Relaxed structures: Ga4P2AsSb

One point defect at a time was put into Ga4P2AsSb: Ga vacancy (next to 2 As, 1 P and 1 Sb); Sb-on-As antisite. The perfect cell has 32 atoms. Its lattice was held, and the atoms relaxed.

Ga4P2AsSb (Pm), relaxed in r2SCAN (our DFT code):
{"group": "Pm", "cell": {"a": 6.953, "b": 4.016, "c": 6.963, "beta": 109.4}, "sites": [["As", "1b", 0.8754, 0.5, 0.1254], ["Ga", "1a", 0.507, 0, 0.5197], ["Ga", "1a", 0.9843, 0, 0.9879], ["Ga", "1b", 0.0013, 0.5, 0.5084], ["Ga", "1b", 0.507, 0.5, 0.982], ["P", "1a", 0.8741, 0, 0.6262], ["P", "1b", 0.3755, 0.5, 0.6248], ["Sb", "1a", 0.3754, 0, 0.1257]]}

Ga4P2AsSb (Pm), relaxed in PBEsol (our DFT code):
{"group": "Pm", "cell": {"a": 6.939, "b": 4.003, "c": 6.951, "beta": 109.4}, "sites": [["As", "1b", 0.8756, 0.5, 0.1259], ["Ga", "1a", 0.5079, 0, 0.5211], ["Ga", "1a", 0.9833, 0, 0.9865], ["Ga", "1b", 0.0015, 0.5, 0.5088], ["Ga", "1b", 0.5075, 0.5, 0.981], ["P", "1a", 0.8743, 0, 0.6255], ["P", "1b", 0.3751, 0.5, 0.6243], ["Sb", "1a", 0.3747, 0, 0.1268]]}

Ga4P2AsSb (Pm), relaxed in BEEF-vdW (VASP):
{"group": "Pm", "cell": {"a": 7.071, "b": 4.077, "c": 7.085, "beta": 109.42}, "sites": [["As", "1b", 0.8749, 0.5, 0.1252], ["Ga", "1a", 0.5081, 0, 0.5209], ["Ga", "1a", 0.9838, 0, 0.9864], ["Ga", "1b", 0.0014, 0.5, 0.5092], ["Ga", "1b", 0.5067, 0.5, 0.9805], ["P", "1a", 0.8744, 0, 0.6264], ["P", "1b", 0.3757, 0.5, 0.625], ["Sb", "1a", 0.3749, 0, 0.1264]]}

Ga4P2AsSb (Pm), relaxed in PBEsol+D3(BJ) (GPAW):
{"group": "Pm", "cell": {"a": 6.904, "b": 3.989, "c": 6.916, "beta": 109.37}, "sites": [["As", "1b", 0.8766, 0.5, 0.127], ["Ga", "1a", 0.5067, 0, 0.5193], ["Ga", "1a", 0.9848, 0, 0.9881], ["Ga", "1b", 0.0012, 0.5, 0.5084], ["Ga", "1b", 0.507, 0.5, 0.9824], ["P", "1a", 0.8742, 0, 0.6252], ["P", "1b", 0.3741, 0.5, 0.6232], ["Sb", "1a", 0.3754, 0, 0.1263]]}

Ga4P2AsSb (Pm), relaxed in r2SCAN+SOC (our DFT code):
{"group": "Pm", "cell": {"a": 6.952, "b": 4.015, "c": 6.963, "beta": 109.4}, "sites": [["As", "1b", 0.8755, 0.5, 0.1254], ["Ga", "1a", 0.5069, 0, 0.5197], ["Ga", "1a", 0.9843, 0, 0.9878], ["Ga", "1b", 0.0013, 0.5, 0.5084], ["Ga", "1b", 0.5071, 0.5, 0.982], ["P", "1a", 0.8741, 0, 0.6261], ["P", "1b", 0.3754, 0.5, 0.6248], ["Sb", "1a", 0.3754, 0, 0.1257]]}

Ga4P2AsSb (Pm), relaxed in LDA (CP2K):
{"group": "Pm", "cell": {"a": 6.889, "b": 3.976, "c": 6.901, "beta": 109.39}, "sites": [["As", "1b", 0.8755, 0.5, 0.1258], ["Ga", "1a", 0.5077, 0, 0.5206], ["Ga", "1a", 0.9839, 0, 0.9867], ["Ga", "1b", 0.0015, 0.5, 0.5087], ["Ga", "1b", 0.507, 0.5, 0.9815], ["P", "1a", 0.8743, 0, 0.6256], ["P", "1b", 0.3753, 0.5, 0.6245], ["Sb", "1a", 0.3747, 0, 0.1266]]}

A neutral Ga vacancy (next to 2 As, 1 P and 1 Sb) in Ga4P2AsSb (Pm), 32-atom cell, relaxed in r2SCAN (our DFT code):
31
Lattice="4.6376 0 6.5695 -6.9528 8.0311 -0.0025 -6.9528 -8.0311 -0.0025" pbc="T T T"
Sb -12.341 0 0.683
Sb -4.576 -3.936 0.832
As -8.247 -1.954 0.785
Sb -4.592 0 0.818
As -8.247 1.954 0.785
Sb -4.576 3.936 0.832
As -7.828 -6.099 0.879
As -7.828 6.099 0.879
Ga -8.168 -1.95 3.302
Ga 2.338 0 3.333
Ga -8.168 1.95 3.302
Ga -4.602 -4 3.445
Ga -1.118 -2.037 3.376
Ga -4.611 0 3.421
Ga -1.118 2.037 3.376
Ga -4.602 4 3.445
P -5.728 -6.021 4.137
P -2.299 -4.026 4.133
P -5.825 -1.99 4.075
P -9.288 0 4.089
P -2.288 0 4.107
P -5.825 1.99 4.075
P -2.299 4.026 4.133
P -5.728 6.021 4.137
Ga -5.909 -1.906 6.429
Ga -5.909 1.906 6.429
Ga -2.402 -3.956 6.514
Ga 1.509 -1.938 6.474
Ga -2.402 0 6.473
Ga 1.509 1.938 6.474
Ga -2.402 3.956 6.514

A neutral Ga vacancy (next to 2 As, 1 P and 1 Sb) in Ga4P2AsSb (Pm), 32-atom cell, relaxed in PBEsol (our DFT code):
31
Lattice="4.6282 0 6.5578 -6.9391 8.0055 -0.0023 -6.9391 -8.0055 -0.0023" pbc="T T T"
Sb -12.409 0 0.625
Sb -4.571 -3.949 0.82
As -8.222 -1.952 0.806
Sb -4.576 0 0.818
As -8.222 1.952 0.806
Sb -4.571 3.949 0.82
As -7.824 -6.104 0.879
As -7.824 6.104 0.879
Ga -8.144 -1.936 3.321
Ga -11.524 0 3.276
Ga -8.144 1.936 3.321
Ga -4.587 -3.992 3.432
Ga -1.124 -2.035 3.371
Ga -4.59 0 3.418
Ga -1.124 2.035 3.371
Ga -4.587 3.992 3.432
P -5.718 -6.007 4.107
P -2.294 -4.019 4.135
P -5.801 -1.985 4.069
P -2.279 0 4.109
P -5.801 1.985 4.069
P -2.294 4.019 4.135
P -5.718 6.007 4.107
P -9.26 0 4.154
Ga 1.508 -1.944 6.436
Ga -5.874 -1.85 6.421
Ga -5.874 1.85 6.421
Ga 1.508 1.944 6.436
Ga -2.415 -3.964 6.512
Ga -2.395 0 6.472
Ga -2.415 3.964 6.512

A neutral Ga vacancy (next to 2 As, 1 P and 1 Sb) in Ga4P2AsSb (Pm), 32-atom cell, relaxed in BEEF-vdW (VASP):
31
Lattice="4.7144 0 6.6822 -7.0708 8.1533 -0.0005 -7.0708 -8.1533 -0.0005" pbc="T T T"
Sb -12.576 0 0.672
Sb -4.664 -4.021 0.839
As -8.37 -1.99 0.818
Sb -4.667 0 0.836
As -8.37 1.99 0.818
Sb -4.664 4.021 0.839
As -7.982 -6.212 0.893
As -7.982 6.212 0.893
Ga -1.152 -2.076 3.432
Ga -8.307 -1.97 3.387
Ga -11.741 0 3.372
Ga -8.307 1.97 3.387
Ga -1.152 2.076 3.432
Ga -4.678 -4.07 3.498
Ga -4.682 0 3.483
Ga -4.678 4.07 3.498
P -5.913 -2.023 4.147
P -5.913 2.023 4.147
P -5.831 -6.115 4.199
P -2.345 -4.093 4.217
P -9.436 0 4.223
P -2.329 0 4.189
P -2.345 4.093 4.217
P -5.831 6.115 4.199
Ga -5.975 -1.905 6.532
Ga -5.975 1.905 6.532
Ga -2.461 -4.04 6.63
Ga 1.524 -1.98 6.561
Ga -2.442 0 6.587
Ga 1.524 1.98 6.561
Ga -2.461 4.04 6.63

A neutral Ga vacancy (next to 2 As, 1 P and 1 Sb) in Ga4P2AsSb (Pm), 32-atom cell, relaxed in r2SCAN+SOC (our DFT code):
31
Lattice="4.6369 0 6.5688 -6.952 8.0307 -0.0024 -6.952 -8.0307 -0.0024" pbc="T T T"
Sb -12.342 0 0.678
Sb -4.579 -3.939 0.831
As -8.242 -1.956 0.786
Sb -4.59 0 0.819
As -8.242 1.956 0.786
Sb -4.579 3.939 0.831
As -7.83 -6.101 0.88
As -7.83 6.101 0.88
Ga -8.168 -1.948 3.303
Ga 2.341 0 3.328
Ga -8.168 1.948 3.303
Ga -4.602 -4.001 3.445
Ga -1.12 -2.039 3.374
Ga -4.608 0 3.422
Ga -1.12 2.039 3.374
Ga -4.602 4.001 3.445
P -5.728 -6.021 4.135
P -2.3 -4.027 4.135
P -5.823 -1.99 4.075
P -9.286 0 4.094
P -2.287 0 4.108
P -5.823 1.99 4.075
P -2.3 4.027 4.135
P -5.728 6.021 4.135
Ga -5.901 -1.901 6.428
Ga -5.901 1.901 6.428
Ga -2.407 -3.962 6.514
Ga 1.51 -1.941 6.47
Ga -2.402 0 6.473
Ga 1.51 1.941 6.47
Ga -2.407 3.962 6.514

A neutral Ga vacancy (next to 2 As, 1 P and 1 Sb) in Ga4P2AsSb (Pm), 32-atom cell, relaxed in LDA (CP2K):
31
Lattice="4.5953 0 6.5116 -6.8888 7.9517 -0.003 -6.8888 -7.9517 -0.003" pbc="T T T"
Sb -12.299 0 0.619
Sb -4.539 -3.921 0.814
As -8.161 -1.94 0.799
Sb -4.542 0 0.813
As -8.161 1.94 0.799
Sb -4.539 3.921 0.814
As -7.768 -6.067 0.868
As -7.768 6.067 0.868
Ga -11.442 0 3.248
Ga -1.117 -2.021 3.344
Ga -8.084 -1.925 3.296
Ga -8.084 1.925 3.296
Ga -1.117 2.021 3.344
Ga -4.555 -3.965 3.404
Ga -4.557 0 3.391
Ga -4.555 3.965 3.404
P -5.759 -1.972 4.042
P -5.759 1.972 4.042
P -5.678 -5.967 4.078
P -2.278 -3.992 4.106
P -9.193 0 4.124
P -2.262 0 4.08
P -2.278 3.992 4.106
P -5.678 5.967 4.078
Ga 1.489 -1.933 6.393
Ga -5.832 -1.844 6.379
Ga -2.373 0 6.427
Ga -5.832 1.844 6.379
Ga 1.489 1.933 6.393
Ga -2.393 -3.94 6.467
Ga -2.393 3.94 6.467

A neutral Sb-on-As antisite in Ga4P2AsSb (Pm), 32-atom cell, relaxed in r2SCAN (our DFT code):
32
Lattice="4.6376 0 6.5695 -6.9528 8.0311 -0.0025 -6.9528 -8.0311 -0.0025" pbc="T T T"
Sb -4.67 -4.001 0.834
As -8.107 -2.004 0.824
Sb -11.623 -0.015 0.831
Sb -4.599 -0.021 0.82
Sb -8.101 2.008 0.819
As -1.166 2.008 0.829
Sb -4.599 4.036 0.82
As -8.107 6.02 0.824
Ga -8.114 -1.988 3.327
Ga -1.161 -2.028 3.33
Ga -1.161 2.008 3.333
Ga -4.629 -4.018 3.42
Ga -4.635 -0.005 3.41
Ga 2.324 0.002 3.423
Ga -8.134 2.008 3.442
Ga -4.635 4.02 3.41
P -5.788 -6.023 4.103
P -2.334 -4.008 4.15
P -5.787 -2.005 4.103
P -9.287 -0.008 4.147
P -2.311 -0.02 4.071
P -5.798 2.008 4.094
P -2.311 4.035 4.071
P -5.787 6.021 4.103
Ga -5.685 -1.982 6.446
Ga 1.267 -2.034 6.449
Ga -2.325 -0.099 6.425
Ga -5.818 2.008 6.413
Ga 1.247 2.008 6.449
Ga -2.325 4.115 6.425
Ga -2.429 -4.009 6.514
Ga 4.524 -0.006 6.517

A neutral Sb-on-As antisite in Ga4P2AsSb (Pm), 32-atom cell, relaxed in PBEsol (our DFT code):
32
Lattice="4.6282 0 6.5578 -6.9391 8.0055 -0.0023 -6.9391 -8.0055 -0.0023" pbc="T T T"
Sb -4.667 -3.987 0.84
As -8.092 -1.993 0.827
Sb -11.606 -0.015 0.837
Sb -4.594 -0.022 0.825
Sb -8.083 2.001 0.823
As -1.164 2.001 0.83
Sb -4.594 4.025 0.825
As -8.092 5.996 0.827
Ga -8.098 -1.981 3.326
Ga -1.159 -2.022 3.328
Ga -1.16 2.001 3.33
Ga -4.617 -4.006 3.424
Ga -4.625 -0.005 3.413
Ga 2.322 0.003 3.426
Ga -8.119 2.001 3.444
Ga -4.625 4.008 3.413
P -5.78 -6.004 4.092
P -2.328 -3.994 4.14
P -5.778 -2 4.092
P -9.267 -0.009 4.138
P -2.306 -0.019 4.057
P -5.789 2.001 4.082
P -2.306 4.022 4.057
P -5.778 6.003 4.092
Ga -5.668 -1.973 6.427
Ga 1.271 -2.029 6.43
Ga -2.319 -0.099 6.403
Ga -5.8 2.001 6.396
Ga 1.249 2.001 6.43
Ga -2.319 4.101 6.403
Ga -2.428 -3.995 6.496
Ga 4.512 -0.008 6.498

A neutral Sb-on-As antisite in Ga4P2AsSb (Pm), 32-atom cell, relaxed in BEEF-vdW (VASP):
32
Lattice="4.7144 0 6.6822 -7.0708 8.1533 -0.0005 -7.0708 -8.1533 -0.0005" pbc="T T T"
As -8.245 -2.033 0.839
Sb -4.683 -0.021 0.841
Sb -8.241 2.038 0.838
As -1.187 2.038 0.839
Sb -4.683 4.098 0.841
As -8.245 6.11 0.839
Sb -4.753 -4.061 0.853
Sb -11.824 -0.016 0.853
Ga -1.183 -2.055 3.396
Ga -8.254 -2.021 3.396
Ga -1.183 2.038 3.395
Ga -4.705 -4.079 3.488
Ga -4.713 -0.005 3.479
Ga 2.366 0.002 3.488
Ga -8.273 2.038 3.509
Ga -4.713 4.082 3.479
P -2.352 -0.018 4.143
P -2.352 4.095 4.143
P -5.888 -6.115 4.178
P -2.374 -4.069 4.22
P -5.886 -2.037 4.179
P -9.445 -0.008 4.219
P -5.899 2.038 4.17
P -5.886 6.114 4.179
Ga -2.365 -0.095 6.527
Ga -5.914 2.038 6.519
Ga -2.365 4.172 6.527
Ga -2.469 -4.069 6.614
Ga 1.29 -2.064 6.554
Ga -5.781 -2.013 6.553
Ga 4.602 -0.007 6.614
Ga 1.268 2.038 6.552

A neutral Sb-on-As antisite in Ga4P2AsSb (Pm), 32-atom cell, relaxed in PBEsol+D3(BJ) (GPAW):
32
Lattice="4.6067 0 6.5274 -6.904 7.9776 -0.0043 -6.904 -7.9776 -0.0043" pbc="T T T"
Sb -4.64 -3.974 0.832
As -8.047 -1.984 0.829
Sb -11.544 -0.015 0.827
Sb -4.565 -0.021 0.819
Sb -8.04 1.994 0.819
As -1.155 1.994 0.834
Sb -4.565 4.01 0.819
As -8.047 5.973 0.829
Ga -8.056 -1.973 3.306
Ga -1.152 -2.016 3.31
Ga -1.154 1.994 3.312
Ga -4.596 -3.991 3.393
Ga -4.602 -0.004 3.384
Ga 2.308 0.002 3.398
Ga -8.078 1.994 3.414
Ga -4.602 3.993 3.384
P -2.292 -0.018 4.033
P -2.292 4.006 4.033
P -5.752 -5.983 4.063
P -2.315 -3.979 4.116
P -5.751 -1.993 4.064
P -9.219 -0.01 4.112
P -5.759 1.994 4.053
P -5.751 5.982 4.064
Ga -5.645 -1.966 6.404
Ga 1.259 -2.023 6.408
Ga -2.301 -0.091 6.383
Ga -5.772 1.994 6.375
Ga 1.238 1.994 6.408
Ga -2.301 4.08 6.383
Ga -2.41 -3.981 6.474
Ga 4.494 -0.008 6.479

A neutral Sb-on-As antisite in Ga4P2AsSb (Pm), 32-atom cell, relaxed in r2SCAN+SOC (our DFT code):
32
Lattice="4.6369 0 6.5688 -6.952 8.0307 -0.0024 -6.952 -8.0307 -0.0024" pbc="T T T"
Sb -4.669 -4 0.833
As -8.106 -2.004 0.825
Sb -11.621 -0.015 0.831
Sb -4.598 -0.02 0.819
Sb -8.101 2.008 0.819
As -1.165 2.008 0.83
Sb -4.598 4.035 0.819
As -8.106 6.02 0.825
Ga -8.113 -1.988 3.328
Ga -1.161 -2.028 3.331
Ga -1.161 2.008 3.334
Ga -4.628 -4.018 3.419
Ga -4.634 -0.005 3.408
Ga 2.324 0.002 3.422
Ga -8.133 2.008 3.442
Ga -4.634 4.02 3.408
P -5.788 -6.023 4.102
P -2.334 -4.007 4.149
P -5.786 -2.005 4.102
P -9.286 -0.008 4.147
P -2.311 -0.02 4.071
P -5.798 2.008 4.093
P -2.311 4.035 4.071
P -5.786 6.021 4.102
Ga -5.684 -1.982 6.446
Ga 1.268 -2.033 6.448
Ga -2.326 -0.1 6.425
Ga -5.818 2.008 6.412
Ga 1.248 2.008 6.448
Ga -2.326 4.115 6.425
Ga -2.429 -4.009 6.514
Ga 4.523 -0.006 6.516

A neutral Sb-on-As antisite in Ga4P2AsSb (Pm), 32-atom cell, relaxed in LDA (CP2K):
32
Lattice="4.5953 0 6.5116 -6.8888 7.9517 -0.003 -6.8888 -7.9517 -0.003" pbc="T T T"
Sb -4.633 -3.961 0.831
As -8.033 -1.98 0.819
Sb -11.521 -0.015 0.828
Sb -4.56 -0.021 0.818
Sb -8.026 1.988 0.815
As -1.156 1.988 0.823
Sb -4.56 3.997 0.818
As -8.033 5.956 0.819
Ga -8.038 -1.968 3.301
Ga -1.149 -2.008 3.304
Ga -1.151 1.988 3.306
Ga -4.584 -3.978 3.395
Ga -4.59 -0.004 3.385
Ga 2.305 0.003 3.398
Ga -8.058 1.988 3.413
Ga -4.59 3.98 3.385
P -2.289 -0.018 4.03
P -2.289 3.994 4.03
P -5.737 -5.964 4.064
P -2.311 -3.968 4.108
P -5.735 -1.986 4.063
P -9.199 -0.008 4.105
P -5.746 1.988 4.056
P -5.735 5.962 4.063
Ga -2.406 -3.968 6.449
Ga -5.631 -1.961 6.385
Ga 1.257 -2.015 6.388
Ga -2.3 -0.094 6.361
Ga -5.759 1.988 6.356
Ga 1.237 1.988 6.388
Ga -2.3 4.07 6.361
Ga 4.483 -0.008 6.452
